Monoclinic Ba4Co2P3Cl3 from first principles

Ba4Co2P3Cl3 was derived from Ba4Cu2P3Cl3 (C2/m; itself made from Sr2CuO3 by substitution) by replacing Cu by Co.

VASP relaxed the cell in PBEsol, with PBE PAW potentials (P, Cl, Co, Ba_sv), a 500 eV cutoff, Gaussian smearing of 0.1 eV. A copy was also relaxed with the machine-learned potential SevenNet-l3i5.

Computing times, on virtual CPUs of a shared server
Method | k-points | One run
PBEsol (VASP) | 7×7×4 | 6 min on 16 CPUs
SevenNet-l3i5 | n/a | under 1 s on 1 CPU
One run is the wall time to compute the 12-atom cell from scratch, at fixed geometry with those k-points, plus any analysis of its bands, orbitals and charges, which differs between methods.

A machine-learned potential finds that this structure, once disturbed, distorts and gains at least 9 meV per atom. The density of states is a broadened average over interpolated bands, and can be 20% or more from the value at the Fermi level itself. The formation energy's elemental references include orthorhombic P. The spins were started parallel, and another order may lie lower.

{"space_group": "C2/m (No. 12)", "abc_angstrom": [17.408, 4.468, 8.815], "angles": [90, 101.17, 90], "sites": [["P", "4i", 0.1695, 0, 0.341], ["P", "2c", 0, 0, 0.5], ["Cl", "2a", 0, 0, 0], ["Cl", "4i", 0.8174, 0, 0.1412], ["Co", "4i", 0.0466, 0, 0.3023], ["Ba", "4i", 0.6362, 0, 0.0827], ["Ba", "4i", 0.3577, 0, 0.4157]]}

Formation energy (eV/atom): PBEsol gives −1.150, SevenNet-l3i5 gives −1.277
Spin moment per atom (μB): PBEsol gives 0.30
Volume per atom (Å³): PBEsol gives 28.02, SevenNet-l3i5 gives 28.70
Bulk modulus (GPa): SevenNet-l3i5 gives 32
Density of states within 0.4 eV of E_F (states/eV per atom): PBEsol gives 0.57

It has no band gap in PBEsol, and the states at the Fermi level are mainly Co d.

At 0 K, SevenNet-l3i5 finds no imaginary vibration in a supercell of 24 atoms.